Crystal record: MgMn2SeTe2 (Immm)

MgMn2SeTe2 was built from MgCd2SeTe2 (Immm; itself made from CdTe by substitution) by replacing Cd by Mn.

Method
We optimised the atoms and lattice with plane-wave PBEsol in our DFT code, keeping the symmetry. We then ran MVS (VASP) on the result. For comparison we relaxed it with the machine-learned potential SevenNet-0 and r2SCAN (our DFT code).

Computing times, on virtual CPUs of a shared AMD EPYC server
Method | k-points | One run
PBEsol (our DFT code) | 9×9×9 | 1.7 min on 1 CPU
r2SCAN (our DFT code) | 9×9×9 | 57 s on 2 CPUs
MVS (VASP) | 9×9×9 | not given
HSEsol (our DFT code) | 5×5×5 | 61 s on 4 CPUs
HSE06 (our DFT code) | 9×9×9 | 99 s on 16 CPUs
SevenNet-0 | n/a | under 1 s on 1 CPU
One run is the wall time to compute the 6-atom cell from scratch, at fixed geometry with those k-points, plus any analysis of its bands, orbitals and charges, which differs between methods.

The formation energy's elemental references include antiferromagnetic fcc Mn. MVS is the meta-GGA “made very simple”, a forerunner of SCAN. The density of states is a broadened average over interpolated bands, and can be 20% or more from the value at the Fermi level itself. Bulk MgMn2SeTe2 was computed with parallel spins. At its relaxed geometry under PBEsol, the lower of two antiparallel starts ends about 105 meV per magnetic atom lower, so the moment, gap and stability given are not the ground state's.

Properties
Property | PBEsol | SevenNet-0 | r2SCAN | MVS
Formation energy (eV/atom) | −0.301 | −0.414 | −0.774 | n/a
Spin moment per atom (μB) | 1.56 | n/a | 1.67 | 1.67
Volume per atom (Å³) | 22.12 | 23.75 | 23.86 | n/a
Bulk modulus (GPa) | n/a | 43 | n/a | n/a
Density of states at E_F (states/eV per atom) | 0.43 | n/a | 0.04 | 0.03
Highest phonon at Γ (cm⁻¹) | n/a | 197 | 217 | n/a

It has no band gap in PBEsol, and the states at the Fermi level are mainly Mn d.

Stability
At 0 K, r2SCAN finds no imaginary vibration at the zone centre.

Structure
The crystal is orthorhombic (Immm). Its primitive cell in POSCAR format:
MgMn2SeTe2
1.0
-3.98 0 0
0 5.5767 0
1.99 -2.7883 -5.979
Mg Se Mn Te
1 1 2 2
Direct
0 0 0
0 0.5 0
0.6482 0.6482 0.2964
0.3518 0.3518 0.7036
0.6758 0.1758 0.3517
0.3242 0.8242 0.6483